Tetragonal Gd3EuB24 from first principles

The starting structure is that of Ce3LaB24 (P4/mmm), with Ce replaced by Gd, and La replaced by Eu.

Method
VASP relaxed the atoms and the lattice in PBE+U, with PBE PAW potentials (B, Eu, Gd), a 520 eV cutoff, Gaussian smearing of 0.1 eV, U = 6 eV on Eu f, U = 6 eV on Gd f and 7×7×2 k-points along the computed cell's own vectors. The spins are collinear and spin–orbit coupling is left out, so no moment has an orbital part. An atom's moment is the part within a sphere round it, so the atoms' moments needn't add up to the cell's. In a test, a search of spin orders like the one below ended with antiparallel spins for three in four known antiferromagnets, and with parallel ones for seven in eight ferromagnets.

Computing times, on virtual CPUs of a shared Intel Xeon server
Method | k-points | Work | Runs | Total CPU time
PBE+U (VASP) | 7×7×2 | 1 cell of 28 atoms, relaxed | 9 | 19 h
A total includes any relaxation, mostly from another method's geometry, and further runs for band edges, spin states, other properties or references, whose cells and meshes can differ.

The PBE+U formation energy is against the pure elements, each relaxed by the same method, and has no fitted corrections. In a test on known compounds, such values lay typically 0.05 eV per atom from measured enthalpies, and over 0.18 in one case of ten. It doesn't show whether the crystal is stable against other compounds.

Results
Net spin moment of the 28-atom cell: PBE+U gives 0.21 μB
Formation energy: PBE+U gives −0.434 eV/atom
Volume: PBE+U gives 10.03 Å³ per atom

In PBE+U the state given has antiparallel spins that don't cancel, and no gap or one of under 0.1 eV. Its spins started with sizes of 7 μB on Eu and 7 μB on Gd. The crystal was first relaxed from a start with parallel spins, and two other patterns of signs were then tried at that geometry. The lower lay 10 meV per atom of Eu or Gd below the first state, so it was relaxed in its turn and is the one given. The first had parallel spins, with a net moment of 28.27 μB for this cell. So small a difference leaves the true order open. The relaxation kept the symmetry of the atoms and their starting spins. Any distortions of under 0.02 Å were then averaged out.

Structure
The crystal is tetragonal (P4/mmm). Its 28-atom cell in JSON:
{"lattice_angstrom": [[4.1245, 0.0, 0.0], [0.0, 4.1245, 0.0], [0.0, 0.0, 16.5093]], "species": ["B", "B", "B", "B", "B", "B", "B", "B", "B", "B", "B", "B", "B", "B", "B", "B", "B", "B", "B", "B", "B", "B", "B", "B", "Eu", "Gd", "Gd", "Gd"], "fractional": [[0.5, 0.5, 0.2015], [0.5, 0.5, 0.4504], [0.5, 0.5, 0.6993], [0.5, 0.5, 0.9491], [0.5, 0.2001, 0.1267], [0.5, 0.1993, 0.3756], [0.5, 0.1993, 0.6244], [0.5, 0.2001, 0.8733], [0.2001, 0.5, 0.1267], [0.1993, 0.5, 0.3756], [0.1993, 0.5, 0.6244], [0.2001, 0.5, 0.8733], [0.5, 0.5, 0.0509], [0.5, 0.5, 0.3007], [0.5, 0.5, 0.5496], [0.5, 0.5, 0.7985], [0.5, 0.7999, 0.1267], [0.5, 0.8007, 0.3756], [0.5, 0.8007, 0.6244], [0.5, 0.7999, 0.8733], [0.7999, 0.5, 0.1267], [0.8007, 0.5, 0.3756], [0.8007, 0.5, 0.6244], [0.7999, 0.5, 0.8733], [0.0, 0.0, 0.0], [0.0, 0.0, 0.2484], [0.0, 0.0, 0.5], [0.0, 0.0, 0.7516]]}

Spin moments in μB, in the same order of atoms:
PBE+U: −0.01 0.01 −0.01 0.01 0.00 0.00 0.00 0.00 0.00 0.00 0.00 0.00 0.01 −0.01 0.01 −0.01 0.00 0.00 0.00 0.00 0.00 0.00 0.00 0.00 −6.70 6.89 −6.88 6.89